Crystal record: Ba3Sn2RuO9 (P-3m1)

This crystal was modelled from SrSnO3 (Imma) by replacing Sr by Ba, then replacing 33.3% of the Sn by Ru in an ordered pattern.

How was it computed?
Structure relaxed by PBEsol in the program VASP. Relaxed separately: the machine-learned potential SevenNet-0.

Computing times, on virtual CPUs of a shared server
Method | k-points | One run
PBEsol (VASP) | 7×7×5 | 3 min on 6 CPUs
SevenNet-0 | n/a | under 1 s on 1 CPU
One run is the wall time to compute the 15-atom cell from scratch, at fixed geometry with those k-points, plus any analysis of its bands, orbitals and charges, which differs between methods.

The density of states is a broadened average over interpolated bands, and can be 20% or more from the value at the Fermi level itself. The orbitals' densities at the program's own Fermi level add up to more than the PBEsol density of states. Two such values in three are over 10% too low, and some by half. PBEsol often misses the gap of magnetic compounds like this one. The spins were started parallel, and another order may lie lower.

Where are the atoms?
{"space_group": "P-3m1 (No. 164)", "abc_angstrom": [5.784, 5.784, 7.09], "angles": [90, 90, 120], "sites": [["O", "6i", 0.164, 0.328, 0.1635], ["O", "3f", 0, 0.5, 0.5], ["Ba", "2d", 0.6667, 0.3333, 0.1626], ["Ba", "1b", 0, 0, 0.5], ["Ru", "1a", 0, 0, 0], ["Sn", "2d", 0.3333, 0.6667, 0.3309]]}

What does the calculation predict?
Formation energy (eV/atom): PBEsol gives −2.122, SevenNet-0 gives −2.047
Spin moment per atom (μB): PBEsol gives 0.13
Volume per atom (Å³): PBEsol gives 13.69, SevenNet-0 gives 14.41
Bulk modulus (GPa): SevenNet-0 gives 137
Density of states within 0.4 eV of E_F (states/eV per atom): PBEsol gives 0.26

It has no band gap in PBEsol, and the states at the Fermi level are mainly Ru d and O p.

What is known of its stability?
At 0 K, SevenNet-0 finds no imaginary vibration in a supercell of 60 atoms. Its PBEsol energy of mixing from BaSnO3 and BaRuO3 in the Pm-3m structure is +37 meV/atom.